Relaxed structures: TlGaO2

In TlGaO2, one Ga atom in 6 was replaced by Si, Zn or Ge. All runs used one cell of 24 atoms, in which the atoms and the lattice relaxed.

TlGaO2 (C2/m), relaxed in r2SCAN (doubtful):
{"group": "C2/m", "cell": {"a": 10.399, "b": 3.438, "c": 8.254, "beta": 103.14}, "sites": [["Ga", "4i", 0.138, 0.5, 0.0128], ["O", "4i", 0.0126, 0.5, 0.1612], ["O", "4i", 0.2106, 0, 0.0962], ["Tl", "4i", 0.1046, 0, 0.3585]]}

TlGaO2 (C2/m), relaxed in PBEsol:
{"group": "C2/m", "cell": {"a": 10.437, "b": 3.438, "c": 7.936, "beta": 103.69}, "sites": [["Ga", "4i", 0.1378, 0.5, 0.0124], ["O", "4i", 0.0147, 0.5, 0.1686], ["O", "4i", 0.2119, 0, 0.1011], ["Tl", "4i", 0.109, 0, 0.3722]]}

TlGaO2 (C2/m), relaxed in r2SCAN+rVV10+SOC (doubtful: it relaxed to a cell whose proportions differ from the given one's by over 8%):
{"group": "C2/m", "cell": {"a": 10.437, "b": 3.41, "c": 7.632, "beta": 105.44}, "sites": [["Ga", "4i", 0.139, 0.5, 0.015], ["O", "4i", 0.017, 0.5, 0.1747], ["O", "4i", 0.2143, 0, 0.1063], ["Tl", "4i", 0.1102, 0, 0.39]]}

TlGaO2 (C2/m), relaxed in HSE06:
{"group": "C2/m", "cell": {"a": 10.375, "b": 3.459, "c": 8.89, "beta": 101.91}, "sites": [["Ga", "4i", 0.1375, 0.5, 0.011], ["O", "4i", 0.0104, 0.5, 0.1495], ["O", "4i", 0.2078, 0, 0.0868], ["Tl", "4i", 0.0995, 0, 0.3307]]}

Si substituting for Ga in TlGaO2 (C2/m), 1 in 6, relaxed in r2SCAN:
24
Lattice="5.173 4.972 -0.2849 -5.173 4.972 0.2849 -2.7995 0 8.0508" pbc="T T T"
Ga 1.439 4.972 0.045
Ga 1.461 1.635 0.166
Ga 1.461 8.309 0.166
O 2.145 3.321 0.648
O 2.145 6.623 0.648
O -2.882 4.972 0.975
O -0.253 4.972 1.155
O -0.113 1.607 1.292
O -0.113 8.337 1.292
Tl -0.206 3.314 3.01
Tl -0.206 6.63 3.01
Tl -5.465 4.972 3.358
Tl 2.248 4.972 4.819
Tl -2.871 3.319 5.033
Tl -2.871 6.625 5.033
O -2.564 1.668 6.787
O -2.764 4.972 6.831
O -2.564 8.276 6.787
O 0.314 4.972 6.954
O -4.733 3.459 7.406
O -4.733 6.485 7.406
Ga -4.153 1.658 7.92
Si -4.165 4.972 7.947
Ga -4.153 8.286 7.92

Si substituting for Ga in TlGaO2 (C2/m), 1 in 6, relaxed in PBEsol:
24
Lattice="5.198 4.9612 -0.1696 -5.198 4.9612 0.1696 -2.6538 0 7.6855" pbc="T T T"
Ga 1.434 4.961 0.056
Ga 1.461 1.632 0.176
Ga 1.461 8.29 0.176
O 2.138 3.316 0.703
O 2.138 6.606 0.703
O -2.906 4.961 0.909
O -0.271 4.961 1.148
O -0.124 1.606 1.303
O -0.124 8.316 1.303
Tl -0.127 3.319 3.016
Tl -0.127 6.604 3.016
Tl -5.368 4.961 3.267
Tl 2.358 4.961 4.561
Tl -2.815 3.298 4.669
Tl -2.815 6.625 4.669
O -2.411 1.659 6.421
O -2.606 4.961 6.45
O -2.411 8.264 6.421
O 0.49 4.961 6.651
O -4.589 3.445 6.979
O -4.589 6.477 6.979
Ga -4.007 1.649 7.55
Ga -4.007 8.274 7.55
Si -4.028 4.961 7.553

Si substituting for Ga in TlGaO2 (C2/m), 1 in 6, relaxed in r2SCAN+rVV10+SOC (doubtful: it relaxed to a cell whose proportions differ from the given one's by over 8%):
24
Lattice="5.2242 4.9185 -0.2662 -5.2242 4.9185 0.2662 -2.8403 0 7.2847" pbc="T T T"
Ga 1.428 4.919 0.063
Ga 1.443 1.616 0.165
Ga 1.443 8.221 0.165
O 2.141 3.28 0.663
O 2.141 6.557 0.663
O -2.939 4.919 0.964
O -0.295 4.919 1.166
O -0.145 1.597 1.278
O -0.145 8.24 1.278
Tl -0.156 3.28 3.021
Tl -0.156 6.557 3.021
Tl -5.397 4.919 3.327
Tl 2.365 4.919 4.02
Tl -2.864 3.281 4.271
Tl -2.864 6.556 4.271
O -2.62 1.634 6.023
O -2.62 8.203 6.023
O -2.81 4.919 6.083
O 0.272 4.919 6.215
O -4.809 3.418 6.63
O -4.809 6.419 6.63
Ga -4.227 1.636 7.148
Ga -4.227 8.201 7.148
Si -4.235 4.919 7.181

Si substituting for Ga in TlGaO2 (C2/m), 1 in 6, relaxed in HSE06:
24
Lattice="5.1711 4.9978 -0.1716 -5.1711 4.9978 0.1716 -2.6176 0 8.1319" pbc="T T T"
Ga 1.418 4.998 0.05
Ga 1.445 1.641 0.168
Ga 1.445 8.354 0.168
O 2.1 3.339 0.668
O 2.1 6.657 0.668
O -2.92 4.998 0.886
O -0.284 4.998 1.154
O -0.132 1.614 1.302
O -0.132 8.381 1.302
Tl -0.056 3.33 3.02
Tl -0.056 6.665 3.02
Tl -5.377 4.998 3.267
Tl 2.336 4.998 5.032
Tl -2.735 3.339 5.095
Tl -2.735 6.657 5.095
O -2.384 1.68 6.862
O -2.582 4.998 6.902
O -2.384 8.316 6.862
O 0.524 4.998 7.127
O -4.536 3.477 7.461
O -4.536 6.519 7.461
Ga -3.97 1.669 8
Si -3.991 4.998 8.012
Ga -3.97 8.327 8

Zn substituting for Ga in TlGaO2 (C2/m), 1 in 6, relaxed in r2SCAN:
24
Lattice="5.2154 5.2276 0.17 -5.2154 5.2276 -0.17 -2.0955 0 7.3169" pbc="T T T"
Ga 1.435 1.74 0.093
Ga 1.435 8.715 0.093
Ga 1.423 5.228 0.171
O -3.326 5.228 0.621
O 1.97 3.467 0.84
O 1.97 6.988 0.84
O -0.203 1.774 1.27
O -0.203 8.681 1.27
O -0.104 5.228 1.386
Tl -4.828 5.228 2.603
Tl 0.347 3.464 2.826
Tl 0.347 6.991 2.826
Tl -2.479 3.509 4.563
Tl 2.777 5.228 4.625
Tl -2.479 6.946 4.563
O -1.903 1.731 6.007
O -1.807 5.228 6.008
O -1.903 8.724 6.007
O -4.099 3.406 6.436
O -4.099 7.049 6.436
O 1.149 5.228 6.727
Ga -3.528 1.745 7.181
Zn -3.509 5.228 7.232
Ga -3.528 8.71 7.181

Zn substituting for Ga in TlGaO2 (C2/m), 1 in 6, relaxed in PBEsol:
24
Lattice="5.2175 5.2338 0.1734 -5.2175 5.2338 -0.1734 -2.0879 0 7.2051" pbc="T T T"
Ga 1.435 1.74 0.088
Ga 1.435 8.727 0.088
Ga 1.419 5.234 0.159
O -3.322 5.234 0.626
O 1.971 3.472 0.843
O 1.971 6.995 0.843
O -0.195 1.772 1.278
O -0.195 8.696 1.278
O -0.102 5.234 1.389
Tl -4.816 5.234 2.592
Tl 0.373 3.47 2.818
Tl 0.373 6.998 2.818
Tl -2.492 3.514 4.455
Tl 2.767 5.234 4.527
Tl -2.492 6.954 4.455
O -1.902 1.732 5.889
O -1.816 5.234 5.887
O -1.902 8.736 5.889
O -4.089 3.415 6.326
O -4.089 7.053 6.326
O 1.156 5.234 6.607
Ga -3.52 1.747 7.074
Zn -3.501 5.234 7.131
Ga -3.52 8.72 7.074

Zn substituting for Ga in TlGaO2 (C2/m), 1 in 6, relaxed in r2SCAN+rVV10+SOC:
24
Lattice="5.2047 5.1917 0.1483 -5.2047 5.1917 -0.1483 -2.1114 0 7.0022" pbc="T T T"
Ga 1.435 1.728 0.092
Ga 1.435 8.655 0.092
Ga 1.421 5.192 0.165
O -3.321 5.192 0.651
O 1.97 3.443 0.835
O 1.97 6.94 0.835
O -0.201 1.764 1.269
O -0.201 8.62 1.269
O -0.104 5.192 1.38
Tl -4.832 5.192 2.609
Tl 0.333 3.445 2.816
Tl 0.333 6.938 2.816
Tl -2.488 3.485 4.26
Tl 2.774 5.192 4.295
Tl -2.488 6.898 4.26
O -1.921 1.717 5.696
O -1.824 5.192 5.691
O -1.921 8.667 5.696
O -4.112 3.389 6.126
O -4.112 6.995 6.126
O 1.124 5.192 6.39
Ga -3.542 1.733 6.868
Zn -3.524 5.192 6.921
Ga -3.542 8.65 6.868

Zn substituting for Ga in TlGaO2 (C2/m), 1 in 6, relaxed in HSE06:
24
Lattice="5.2066 5.2522 0.1784 -5.2066 5.2522 -0.1784 -2.0849 0 7.466" pbc="T T T"
Ga 1.431 1.749 0.085
Ga 1.431 8.755 0.085
Ga 1.419 5.252 0.168
O -3.336 5.252 0.596
O 1.955 3.482 0.829
O 1.955 7.022 0.829
O -0.201 1.782 1.274
O -0.201 8.722 1.274
O -0.095 5.252 1.398
Tl -4.805 5.252 2.584
Tl 0.345 3.48 2.816
Tl 0.345 7.025 2.816
Tl -2.466 3.527 4.724
Tl -2.466 6.977 4.724
Tl 2.778 5.252 4.787
O -1.897 1.741 6.151
O -1.796 5.252 6.151
O -1.897 8.763 6.151
O -4.076 3.416 6.593
O -4.076 7.088 6.593
O 1.162 5.252 6.904
Ga -3.516 1.752 7.336
Ga -3.516 8.752 7.336
Zn -3.496 5.252 7.388

Ge substituting for Ga in TlGaO2 (C2/m), 1 in 6, relaxed in r2SCAN (doubtful):
24
Lattice="5.2304 5.0324 -0.1898 -5.2304 5.0324 0.1898 -2.6647 0 7.926" pbc="T T T"
Ga 1.445 5.032 0.078
Ga 1.417 1.678 0.159
Ga 1.417 8.386 0.159
O 2.101 3.359 0.698
O 2.101 6.705 0.698
O -3.062 5.032 0.918
O -0.227 5.032 1.217
O -0.166 1.65 1.293
O -0.166 8.415 1.293
Tl 0.031 3.344 3.01
Tl 0.031 6.721 3.01
Tl -5.318 5.032 3.238
Tl 2.467 5.032 4.806
Tl -2.688 3.346 4.891
Tl -2.688 6.719 4.891
O -2.476 1.698 6.664
O -2.564 5.032 6.667
O -2.476 8.367 6.664
O 0.485 5.032 6.943
O -4.704 3.422 7.206
O -4.704 6.643 7.206
Ga -4.073 1.669 7.801
Ge -4.087 5.032 7.799
Ga -4.073 8.396 7.801

Ge substituting for Ga in TlGaO2 (C2/m), 1 in 6, relaxed in PBEsol:
24
Lattice="5.2515 5.0224 -0.0917 -5.2515 5.0224 0.0917 -2.5387 0 7.597" pbc="T T T"
Ga 1.44 5.022 0.085
Ga 1.415 1.677 0.168
Ga 1.415 8.368 0.168
O 2.096 3.355 0.751
O 2.096 6.689 0.751
O -3.088 5.022 0.87
O -0.237 5.022 1.214
O -0.175 1.649 1.303
O -0.175 8.396 1.303
Tl 0.102 3.348 3.009
Tl 0.102 6.697 3.009
Tl -5.222 5.022 3.143
Tl -2.64 3.328 4.56
Tl 2.57 5.022 4.572
Tl -2.64 6.717 4.56
O -2.346 1.692 6.335
O -2.43 5.022 6.323
O -2.346 8.353 6.335
O 0.634 5.022 6.665
O -4.585 3.409 6.827
O -4.585 6.636 6.827
Ga -3.949 1.662 7.469
Ge -3.966 5.022 7.451
Ga -3.949 8.383 7.469

Ge substituting for Ga in TlGaO2 (C2/m), 1 in 6, relaxed in r2SCAN+rVV10+SOC (doubtful: it relaxed to a cell whose proportions differ from the given one's by over 8%):
24
Lattice="5.2754 4.9661 -0.2471 -5.2754 4.9661 0.2471 -2.7999 0 7.2224" pbc="T T T"
Ga 1.457 4.966 0.086
Ga 1.423 1.657 0.151
Ga 1.423 8.276 0.151
O 2.139 3.31 0.683
O 2.139 6.622 0.683
O -3.072 4.966 0.951
O -0.23 4.966 1.226
O -0.165 1.635 1.279
O -0.165 8.297 1.279
Tl -0.058 3.301 3.044
Tl -0.058 6.632 3.044
Tl -5.36 4.966 3.283
Tl 2.479 4.966 3.993
Tl -2.796 3.301 4.189
Tl -2.796 6.631 4.189
O -2.612 1.66 5.96
O -2.695 4.966 5.983
O -2.612 8.272 5.96
O 0.351 4.966 6.205
O -4.864 3.374 6.514
O -4.864 6.558 6.514
Ga -4.218 1.643 7.098
Ge -4.226 4.966 7.106
Ga -4.218 8.289 7.098

Ge substituting for Ga in TlGaO2 (C2/m), 1 in 6, relaxed in HSE06:
24
Lattice="5.2263 5.0519 -0.1224 -5.2263 5.0519 0.1224 -2.5553 0 8.0649" pbc="T T T"
Ga 1.439 5.052 0.077
Ga 1.412 1.684 0.159
Ga 1.412 8.42 0.159
O 2.08 3.373 0.703
O 2.08 6.731 0.703
O -3.077 5.052 0.854
O -0.236 5.052 1.218
O -0.168 1.657 1.3
O -0.168 8.447 1.3
Tl 0.092 3.355 3.024
Tl 0.092 6.749 3.024
Tl -5.305 5.052 3.188
Tl -2.624 3.361 5.01
Tl 2.487 5.052 5.024
Tl -2.624 6.743 5.01
O -2.359 1.706 6.796
O -2.449 5.052 6.8
O -2.359 8.398 6.796
O 0.622 5.052 7.141
O -4.569 3.436 7.339
O -4.569 6.668 7.339
Ga -3.952 1.679 7.941
Ge -3.968 5.052 7.932
Ga -3.952 8.425 7.941
